Relaxed structures: NbCo2Pt

One point defect at a time was put into NbCo2Pt: Co vacancy; Nb-on-Pt antisite. The perfect cell has 32 atoms. Its lattice was held, and the atoms relaxed.

NbCo2Pt (P4/mmm), spin-polarized, relaxed in r2SCAN+rVV10:
{"group": "P4/mmm", "cell": {"a": 3.799, "c": 3.617}, "sites": [["Co", "2e", 0, 0.5, 0.5], ["Nb", "1a", 0, 0, 0], ["Pt", "1c", 0.5, 0.5, 0]]}

A neutral Co vacancy in NbCo2Pt (P4/mmm), 32-atom cell, spin-polarized, relaxed in r2SCAN:
{"group": "Immm", "cell": {"a": 7.619, "b": 7.619, "c": 14.526}, "sites": [["Co", "2b", 0, 0.5, 0.5], ["Co", "2c", 0, 0, 0.5], ["Co", "2d", 0, 0.5, 0], ["Co", "4i", 0, 0, 0.2477], ["Co", "4j", 0, 0.5, 0.2521], ["Co", "8k", 0.25, 0.25, 0.25], ["Co", "8n", 0.2467, 0.2437, 0.5], ["Nb", "8m", 0.244, 0, 0.1215], ["Nb", "8m", 0.2476, 0, 0.3738], ["Pt", "8l", 0, 0.2509, 0.1241], ["Pt", "8l", 0, 0.2511, 0.3745]]}

A neutral Co vacancy in NbCo2Pt (P4/mmm), 32-atom cell, spin-polarized, relaxed in PBEsol:
{"group": "Immm", "cell": {"a": 7.584, "b": 7.584, "c": 14.335}, "sites": [["Co", "2a", 0, 0, 0], ["Co", "2c", 0, 0, 0.5], ["Co", "2d", 0, 0.5, 0], ["Co", "4i", 0, 0, 0.2477], ["Co", "4j", 0, 0.5, 0.2524], ["Co", "8k", 0.25, 0.25, 0.25], ["Co", "8n", 0.2464, 0.2554, 0], ["Nb", "8m", 0.2452, 0.5, 0.3781], ["Nb", "8m", 0.2483, 0.5, 0.1261], ["Pt", "8l", 0, 0.2491, 0.1256], ["Pt", "8l", 0, 0.2498, 0.3764]]}

A neutral Co vacancy in NbCo2Pt (P4/mmm), 32-atom cell, spin-polarized, relaxed in r2SCAN+rVV10:
{"group": "Immm", "cell": {"a": 7.598, "b": 7.598, "c": 14.469}, "sites": [["Co", "2b", 0, 0.5, 0.5], ["Co", "2c", 0, 0, 0.5], ["Co", "2d", 0, 0.5, 0], ["Co", "4i", 0, 0, 0.2478], ["Co", "4j", 0, 0.5, 0.2519], ["Co", "8k", 0.25, 0.25, 0.25], ["Co", "8n", 0.2467, 0.2439, 0.5], ["Nb", "8m", 0.2439, 0, 0.1213], ["Nb", "8m", 0.2477, 0, 0.3737], ["Pt", "8l", 0, 0.2508, 0.124], ["Pt", "8l", 0, 0.2512, 0.3745]]}

A neutral Nb-on-Pt antisite in NbCo2Pt (P4/mmm), 32-atom cell, spin-polarized, relaxed in r2SCAN:
{"group": "I4/mmm", "cell": {"a": 7.619, "c": 14.526}, "sites": [["Co", "16n", 0, 0.2484, 0.1265], ["Co", "16n", 0, 0.2541, 0.3757], ["Nb", "2b", 0, 0, 0.5], ["Nb", "8f", 0.25, 0.25, 0.25], ["Nb", "8h", 0.2462, 0.2462, 0], ["Pt", "2a", 0, 0, 0], ["Pt", "4c", 0, 0.5, 0], ["Pt", "4d", 0, 0.5, 0.25], ["Pt", "4e", 0, 0, 0.253]]}

A neutral Nb-on-Pt antisite in NbCo2Pt (P4/mmm), 32-atom cell, spin-polarized, relaxed in PBEsol:
{"group": "I4/mmm", "cell": {"a": 7.584, "c": 14.335}, "sites": [["Co", "16n", 0, 0.2496, 0.1263], ["Co", "16n", 0, 0.2542, 0.3757], ["Nb", "2b", 0, 0, 0.5], ["Nb", "8f", 0.25, 0.25, 0.25], ["Nb", "8h", 0.2472, 0.2472, 0], ["Pt", "2a", 0, 0, 0], ["Pt", "4c", 0, 0.5, 0], ["Pt", "4d", 0, 0.5, 0.25], ["Pt", "4e", 0, 0, 0.2521]]}

A neutral Nb-on-Pt antisite in NbCo2Pt (P4/mmm), 32-atom cell, spin-polarized, relaxed in r2SCAN+rVV10:
{"group": "I4/mmm", "cell": {"a": 7.598, "c": 14.469}, "sites": [["Co", "16n", 0, 0.2485, 0.3736], ["Co", "16n", 0, 0.2542, 0.1244], ["Nb", "2a", 0, 0, 0], ["Nb", "8f", 0.25, 0.25, 0.25], ["Nb", "8h", 0.2463, 0.2463, 0.5], ["Pt", "2b", 0, 0, 0.5], ["Pt", "4c", 0, 0.5, 0], ["Pt", "4d", 0, 0.5, 0.25], ["Pt", "4e", 0, 0, 0.247]]}
